Relaxed structures: CaF2

Biaxial strain was applied to CaF2 in the (001) plane. Positive strain is tensile. The atoms and the rest of the lattice relaxed, so that the only stress is the imposed one.

CaF2 (Fm-3m), +1.5% biaxial strain in the (001) plane, relaxed in PBEsol (GPAW):
{"group": "I4/mmm", "cell": {"a": 3.894, "c": 5.381}, "sites": [["Ca", "2a", 0, 0, 0], ["F", "4d", 0, 0.5, 0.25]]}

CaF2 (Fm-3m), +1.5% biaxial strain in the (001) plane, relaxed in LDA (CP2K):
{"group": "I4/mmm", "cell": {"a": 3.852, "c": 5.318}, "sites": [["Ca", "2a", 0, 0, 0], ["F", "4d", 0, 0.5, 0.25]]}

CaF2 (Fm-3m), +3% biaxial strain in the (001) plane, relaxed in PBEsol (GPAW):
{"group": "I4/mmm", "cell": {"a": 3.951, "c": 5.341}, "sites": [["Ca", "2a", 0, 0, 0], ["F", "4d", 0, 0.5, 0.25]]}

CaF2 (Fm-3m), +3% biaxial strain in the (001) plane, relaxed in LDA (CP2K):
{"group": "I4/mmm", "cell": {"a": 3.909, "c": 5.273}, "sites": [["Ca", "2a", 0, 0, 0], ["F", "4d", 0, 0.5, 0.25]]}

CaF2 (Fm-3m), +4.5% biaxial strain in the (001) plane, relaxed in PBEsol (GPAW):
{"group": "I4/mmm", "cell": {"a": 4.009, "c": 5.305}, "sites": [["Ca", "2a", 0, 0, 0], ["F", "4d", 0, 0.5, 0.25]]}

CaF2 (Fm-3m), +4.5% biaxial strain in the (001) plane, relaxed in LDA (CP2K):
{"group": "I4/mmm", "cell": {"a": 3.966, "c": 5.232}, "sites": [["Ca", "2a", 0, 0, 0], ["F", "4d", 0, 0.5, 0.25]]}

CaF2 (Fm-3m), +4.5% biaxial strain in the (001) plane, other dimensions held, relaxed in PBEsol (GPAW):
{"group": "I4/mmm", "cell": {"a": 4.009, "c": 5.425}, "sites": [["Ca", "2a", 0, 0, 0], ["F", "4d", 0, 0.5, 0.25]]}

CaF2 (Fm-3m), +4.5% biaxial strain in the (001) plane, other dimensions held, relaxed in LDA (CP2K):
{"group": "I4/mmm", "cell": {"a": 3.966, "c": 5.367}, "sites": [["Ca", "2a", 0, 0, 0], ["F", "4d", 0, 0.5, 0.25]]}
